Orthorhombic HgBe2Te3 from first principles

This crystal was derived from HgZn2Te3 (Cc) by rearranging the Zn and Hg atoms into a pattern of space group Imm2, then replacing Zn by Be.

How was it computed?
Structure relaxed by PBEsol in the program VASP. Also run on that structure: the hybrid HSE06 (VASP). Relaxed separately: the machine-learned potential PET-OMAD-S and r2SCAN (VASP).

Computing times, on virtual CPUs of a shared Intel Xeon server
Method | k-points | One run
PBEsol (VASP) | 6×6×6 | 84 s on 1 CPU
r2SCAN (VASP) | 6×6×6 | 3.4 min on 2 CPUs
MN15 (VASP) | 3×3×3 | 4.6 min on 1 CPU
HSE06 (VASP) | 3×3×3 | 3.1 min on 1 CPU
PET-OMAD-S | n/a | under 1 s on 1 CPU
One run is the wall time to compute the 6-atom cell from scratch, at fixed geometry with those k-points, plus any analysis of its bands, orbitals and charges, which differs between methods.

Spin-orbit coupling is left out of the properties listed below, though the crystal holds Hg and Te.

Where are the atoms?
The crystal is orthorhombic, Imm2 (No. 44), with a = 4.131 Å, b = 12.445 Å, c = 5.965 Å. Its sites are Be 4d (0, 0.1709, 0.002); Hg 2b (0, 1/2, 0.012); Te 4d (0, 0.3151, 0.278), 2a (0, 0, 0.196). Be has 4 Te at 2.42 to 2.47 Å; Hg has 4 Te at 2.79 to 2.80 Å.

What does the calculation predict?
Property | PBEsol | HSE06 | PET-OMAD-S | r2SCAN
Band gap (eV) | 1.16 | 1.95 | n/a | 1.44
Formation energy (eV/atom) | −0.252 | n/a | −0.259 | −0.347
Volume per atom (Å³) | 25.55 | n/a | 25.51 | 26.27
Mean static permittivity | 12.7 | n/a | n/a | n/a
Bulk modulus (GPa) | 53 | n/a | 52 | 52
Harmonic-mean hole mass (m_e) | 0.28 | n/a | n/a | 0.32

In PBEsol the gap is indirect; the valence edge is mainly Te p; the conduction edge is mainly Hg s and Te p. MN15 typically makes a semiconductor's gap 1.1 eV too wide. The hybrid MN15 in the program VASP disagrees on the band gap, giving 3.37 eV.

What is known of its stability?
At 0 K, PBEsol finds no imaginary vibration at the zone centre.